Relaxed structures: Sc3AlN4

One point defect at a time was put into Sc3AlN4: N vacancy (next to 6 Sc); N vacancy (next to 3 Al and 3 Sc); Sc vacancy (site 1 of 2). The perfect cell has 32 atoms. Its lattice was held, and the atoms relaxed.

A neutral N vacancy (next to 6 Sc) in Sc3AlN4 (R-3m), 32-atom cell, relaxed in r2SCAN (VASP):
{"group": "R3m", "cell": {"a": 6.233, "c": 30.414}, "sites": [["Al", "3a", 0, 0, 0.9999], ["Al", "9b", 0.168, 0.3359, 0.3326], ["N", "3a", 0, 0, 0.3708], ["N", "3a", 0, 0, 0.6304], ["N", "3a", 0, 0, 0.8763], ["N", "9b", 0.0013, 0.5006, 0.8764], ["N", "9b", 0.1667, 0.3334, 0.4565], ["N", "9b", 0.1669, 0.3337, 0.9637], ["N", "9b", 0.1676, 0.3352, 0.7039], ["Sc", "3a", 0, 0, 0.2527], ["Sc", "3a", 0, 0, 0.4996], ["Sc", "3a", 0, 0, 0.7479], ["Sc", "9b", 0.0008, 0.5004, 0.2531], ["Sc", "9b", 0.0067, 0.5034, 0.5014], ["Sc", "9b", 0.1704, 0.3408, 0.0786]]}

A neutral N vacancy (next to 3 Al and 3 Sc) in Sc3AlN4 (R-3m), 32-atom cell, relaxed in r2SCAN (VASP):
{"group": "R3m", "cell": {"a": 6.233, "c": 30.414}, "sites": [["Al", "3a", 0, 0, 0.5003], ["Al", "9b", 0.1742, 0.3484, 0.8317], ["N", "3a", 0, 0, 0.1298], ["N", "3a", 0, 0, 0.3769], ["N", "3a", 0, 0, 0.6229], ["N", "9b", 0, 0.5, 0.8701], ["N", "9b", 0.0009, 0.5004, 0.623], ["N", "9b", 0.1667, 0.3334, 0.7102], ["N", "9b", 0.1685, 0.3369, 0.4646], ["Sc", "3a", 0, 0, 0.2476], ["Sc", "3a", 0, 0, 0.7532], ["Sc", "3a", 0, 0, 0.9995], ["Sc", "9b", 0.0003, 0.5002, 0.0003], ["Sc", "9b", 0.0063, 0.5031, 0.248], ["Sc", "9b", 0.1672, 0.3343, 0.0853]]}

A neutral N vacancy (next to 3 Al and 3 Sc) in Sc3AlN4 (R-3m), 32-atom cell, relaxed in PBEsol (VASP):
{"group": "R3m", "cell": {"a": 6.2, "c": 30.206}, "sites": [["Al", "3a", 0, 0, 0.0003], ["Al", "9b", 0.1734, 0.3468, 0.3318], ["N", "3a", 0, 0, 0.1228], ["N", "3a", 0, 0, 0.6295], ["N", "3a", 0, 0, 0.8768], ["N", "9b", 0.001, 0.5005, 0.123], ["N", "9b", 0.1667, 0.3334, 0.2101], ["N", "9b", 0.1668, 0.3336, 0.7039], ["N", "9b", 0.1684, 0.3369, 0.9642], ["Sc", "3a", 0, 0, 0.2529], ["Sc", "3a", 0, 0, 0.4995], ["Sc", "3a", 0, 0, 0.7477], ["Sc", "9b", 0.0005, 0.5003, 0.5003], ["Sc", "9b", 0.0067, 0.5034, 0.7482], ["Sc", "9b", 0.1671, 0.3342, 0.5852]]}

A neutral Sc vacancy (site 1 of 2) in Sc3AlN4 (R-3m), 32-atom cell, spin-polarized, relaxed in r2SCAN (VASP):
{"group": "R-3m", "cell": {"a": 6.233, "c": 30.414}, "sites": [["Al", "3b", 0, 0, 0.5], ["Al", "9d", 0, 0.5, 0.5], ["N", "6c", 0, 0, 0.1295], ["N", "6c", 0, 0, 0.3761], ["N", "18h", 0.0013, 0.5007, 0.1305], ["N", "18h", 0.0153, 0.5076, 0.3791], ["Sc", "6c", 0, 0, 0.2453], ["Sc", "9e", 0, 0.5, 0], ["Sc", "18h", 0.0046, 0.5023, 0.7513]]}
